Relaxed structures: Sr3Ti2O7

Shear strain was applied to Sr3Ti2O7 between [100] and [001]. The strain is the decrease of the right angle between them, in hundredths of a radian. Only the atoms relaxed in the strained cells.

Sr3Ti2O7 (I4/mmm), relaxed in r2SCAN+D3(BJ):
{"group": "I4/mmm", "cell": {"a": 3.889, "c": 20.274}, "sites": [["O", "2b", 0, 0, 0.5], ["O", "4e", 0, 0, 0.3062], ["O", "8g", 0, 0.5, 0.0961], ["Sr", "2a", 0, 0, 0], ["Sr", "4e", 0, 0, 0.1844], ["Ti", "4e", 0, 0, 0.4024]]}

Sr3Ti2O7 (I4/mmm), +0.75% shear strain between [100] and [001], relaxed in r2SCAN:
{"group": "C2/m", "cell": {"a": 20.686, "b": 3.902, "c": 3.902, "beta": 100.44}, "sites": [["O", "2d", 0, 0.5, 0.5], ["O", "4i", 0.0961, 0, 0.5951], ["O", "4i", 0.0961, 0.5, 0.0948], ["O", "4i", 0.1936, 0.5, 0.69], ["Sr", "2a", 0, 0, 0], ["Sr", "4i", 0.1843, 0, 0.1829], ["Ti", "4i", 0.0976, 0.5, 0.5973]]}

Sr3Ti2O7 (I4/mmm), +0.75% shear strain between [100] and [001], relaxed in PBEsol:
{"group": "C2/m", "cell": {"a": 20.554, "b": 3.886, "c": 3.886, "beta": 100.47}, "sites": [["O", "2d", 0, 0.5, 0.5], ["O", "4i", 0.0963, 0, 0.5954], ["O", "4i", 0.0963, 0.5, 0.0951], ["O", "4i", 0.1941, 0.5, 0.6906], ["Sr", "2a", 0, 0, 0], ["Sr", "4i", 0.1842, 0, 0.1829], ["Ti", "4i", 0.0978, 0.5, 0.5975]]}

Sr3Ti2O7 (I4/mmm), +1.5% shear strain between [100] and [001], relaxed in r2SCAN:
{"group": "C2/m", "cell": {"a": 20.658, "b": 3.902, "c": 3.902, "beta": 100.03}, "sites": [["O", "2d", 0, 0.5, 0.5], ["O", "4i", 0.0961, 0, 0.5941], ["O", "4i", 0.0961, 0.5, 0.0935], ["O", "4i", 0.1936, 0.5, 0.6865], ["Sr", "2a", 0, 0, 0], ["Sr", "4i", 0.1843, 0, 0.1814], ["Ti", "4i", 0.0976, 0.5, 0.597]]}

Sr3Ti2O7 (I4/mmm), +1.5% shear strain between [100] and [001], relaxed in PBEsol:
{"group": "C2/m", "cell": {"a": 20.526, "b": 3.886, "c": 3.886, "beta": 100.05}, "sites": [["O", "2d", 0, 0.5, 0.5], ["O", "4i", 0.0963, 0, 0.5945], ["O", "4i", 0.0963, 0.5, 0.094], ["O", "4i", 0.1941, 0.5, 0.6872], ["Sr", "2a", 0, 0, 0], ["Sr", "4i", 0.1842, 0, 0.1815], ["Ti", "4i", 0.0978, 0.5, 0.5972]]}

Sr3Ti2O7 (I4/mmm), +2.25% shear strain between [100] and [001], relaxed in r2SCAN:
{"group": "C2/m", "cell": {"a": 20.63, "b": 3.902, "c": 3.902, "beta": 99.61}, "sites": [["O", "2d", 0, 0.5, 0.5], ["O", "4i", 0.0961, 0, 0.5931], ["O", "4i", 0.0962, 0.5, 0.0922], ["O", "4i", 0.1936, 0.5, 0.6829], ["Sr", "2a", 0, 0, 0], ["Sr", "4i", 0.1843, 0, 0.1799], ["Ti", "4i", 0.0976, 0.5, 0.5967]]}

Sr3Ti2O7 (I4/mmm), +2.25% shear strain between [100] and [001], relaxed in PBEsol:
{"group": "C2/m", "cell": {"a": 20.498, "b": 3.886, "c": 3.886, "beta": 99.64}, "sites": [["O", "2d", 0, 0.5, 0.5], ["O", "4i", 0.0963, 0, 0.5937], ["O", "4i", 0.0963, 0.5, 0.0929], ["O", "4i", 0.1941, 0.5, 0.6836], ["Sr", "2a", 0, 0, 0], ["Sr", "4i", 0.1843, 0, 0.1802], ["Ti", "4i", 0.0978, 0.5, 0.5969]]}

Sr3Ti2O7 (I4/mmm), +2.25% shear strain between [100] and [001], relaxed in r2SCAN+D3(BJ):
{"group": "C2/m", "cell": {"a": 20.559, "b": 3.889, "c": 3.889, "beta": 99.61}, "sites": [["O", "2d", 0, 0.5, 0.5], ["O", "4i", 0.0961, 0, 0.5931], ["O", "4i", 0.0961, 0.5, 0.0923], ["O", "4i", 0.1938, 0.5, 0.6833], ["Sr", "2a", 0, 0, 0], ["Sr", "4i", 0.1845, 0, 0.1796], ["Ti", "4i", 0.0976, 0.5, 0.5962]]}
